Crystal record: Ga2AsCl (P-6m2)

Ga2AsCl was built from In2PCl (P-6m2; itself made from GaSe by substitution) by replacing In by Ga, then replacing P by As.

The geometry is from rev-vdW-DF2 (VASP, 520 eV cutoff) under symmetry constraints.

Computing times, on virtual CPUs of a shared server
Method | k-points | One run
rev-vdW-DF2 (VASP) | 11×11×2 | 4 min on 4 CPUs
One run is the wall time to compute the 8-atom cell from scratch, at fixed geometry with those k-points, plus any analysis of its bands, orbitals and charges, which differs between methods.

A machine-learned potential finds that this structure, once disturbed, distorts and gains at least 149 meV per atom.

The crystal is hexagonal (P-6m2). Its primitive cell in POSCAR format:
Ga2AsCl
1.0
3.9979 0 0
-1.999 3.4623 0
0 0 17.7056
As Cl Ga
2 2 4
Direct
0 0 0.3634
0 0 0.6366
0.3333 0.6667 0.8148
0.3333 0.6667 0.1852
0 0 0.8938
0.3333 0.6667 0.4
0.3333 0.6667 0.6
0 0 0.1062

Method | Band gap (eV) | Formation energy (eV/atom) | Volume per atom (Å³)
rev-vdW-DF2 | 0.40 | −0.287 | 30.64

In rev-vdW-DF2 the gap is direct; the valence edge is mainly As p; the conduction edge is mainly Ga p and As p. Local-orbital LDA in the program SIESTA disagrees on the band gap, giving 0.00 eV.